Relaxed structures: CrRh2

In CrRh2, every Rh atom was replaced by Co or Ir. Each began in the structure of CrRh2, and the atoms and the lattice relaxed within its symmetry.

CrRh2 (C2/m), spin-polarized, relaxed in PBEsol:
{"group": "C2/m", "cell": {"a": 4.519, "b": 8.001, "c": 2.629, "beta": 125.55}, "sites": [["Cr", "2a", 0, 0, 0], ["Rh", "4g", 0, 0.3378, 0]]}

CrRh2 (C2/m), spin-polarized, relaxed in HISS (doubtful):
{"group": "C2/m", "cell": {"a": 4.724, "b": 8.194, "c": 4.714, "beta": 109.7}, "sites": [["Cr", "2a", 0, 0, 0], ["Cr", "2d", 0, 0.5, 0.5], ["Rh", "4g", 0, 0.3315, 0], ["Rh", "4h", 0, 0.1663, 0.5]]}

CrCo2 (started in Immm), spin-polarized, relaxed in r2SCAN (doubtful):
{"group": "C2/m", "cell": {"a": 4.349, "b": 7.486, "c": 4.356, "beta": 110.45}, "sites": [["Co", "4g", 0, 0.3303, 0], ["Co", "4h", 0, 0.1702, 0.5], ["Cr", "2a", 0, 0, 0], ["Cr", "2d", 0, 0.5, 0.5]]}

CrIr2 (C2/m), spin-polarized, relaxed in PBEsol:
{"group": "C2/m", "cell": {"a": 4.572, "b": 8.028, "c": 2.653, "beta": 125.46}, "sites": [["Cr", "2a", 0, 0, 0], ["Ir", "4g", 0, 0.3373, 0]]}

CrCo2 (C2/m), held on the lattice of CrRh2, spin-polarized, relaxed in PBEsol:
{"group": "C2/m", "cell": {"a": 4.519, "b": 8.001, "c": 4.52, "beta": 108.87}, "sites": [["Co", "4g", 0, 0.3287, 0], ["Co", "4h", 0, 0.1715, 0.5], ["Cr", "2a", 0, 0, 0], ["Cr", "2d", 0, 0.5, 0.5]]}
